Relaxed structures: AuCl3

In AuCl3 at 8 GPa, every Au atom was replaced by Al, Sc, Ga or As. Each began in the structure of AuCl3, and the atoms and the lattice relaxed at 8 GPa within its symmetry.

AuCl3 (P21/c), at 8 GPa, relaxed in rev-vdW-DF2 (VASP):
{"group": "P2_1/c", "cell": {"a": 5.743, "b": 10.042, "c": 5.775, "beta": 106.22}, "sites": [["Au", "4e", 0.011, 0.0924, 0.749], ["Cl", "4e", 0.262, 0.6752, 0.0855], ["Cl", "4e", 0.2851, 0.0052, 0.0938], ["Cl", "4e", 0.3093, 0.1656, 0.5913]]}

AlCl3 (P21/c), at 8 GPa, relaxed in rev-vdW-DF2 (VASP):
{"group": "P2_1/c", "cell": {"a": 5.743, "b": 9.119, "c": 5.725, "beta": 91.09}, "sites": [["Al", "4e", 0.0532, 0.1283, 0.7986], ["Cl", "4e", 0.137, 0.673, 0.068], ["Cl", "4e", 0.2428, 0.0177, 0.1078], ["Cl", "4e", 0.3733, 0.154, 0.6258]]}

ScCl3 (P21/c), at 8 GPa, relaxed in rev-vdW-DF2 (VASP):
{"group": "P2_1/c", "cell": {"a": 5.796, "b": 8.891, "c": 5.945, "beta": 99.34}, "sites": [["Cl", "4e", 0.1483, 0.6413, 0.1177], ["Cl", "4e", 0.2663, 0.5234, 0.6184], ["Cl", "4e", 0.3755, 0.1951, 0.5393], ["Sc", "4e", 0.1022, 0.1302, 0.7911]]}

GaCl3 (P21/c), at 8 GPa, relaxed in rev-vdW-DF2 (VASP):
{"group": "P2_1/c", "cell": {"a": 5.519, "b": 9.533, "c": 5.919, "beta": 93.59}, "sites": [["Cl", "4e", 0.189, 0.6776, 0.0858], ["Cl", "4e", 0.2448, 0.0369, 0.1373], ["Cl", "4e", 0.3462, 0.149, 0.6429], ["Ga", "4e", 0.0179, 0.1359, 0.8152]]}

AsCl3 (P21/c), at 8 GPa, relaxed in rev-vdW-DF2 (VASP):
{"group": "P2_1/c", "cell": {"a": 6.362, "b": 8.873, "c": 5.809, "beta": 91.83}, "sites": [["As", "4e", 0.136, 0.0908, 0.7665], ["Cl", "4e", 0.1365, 0.6464, 0.1149], ["Cl", "4e", 0.2756, 0.5097, 0.5941], ["Cl", "4e", 0.4113, 0.1646, 0.5724]]}
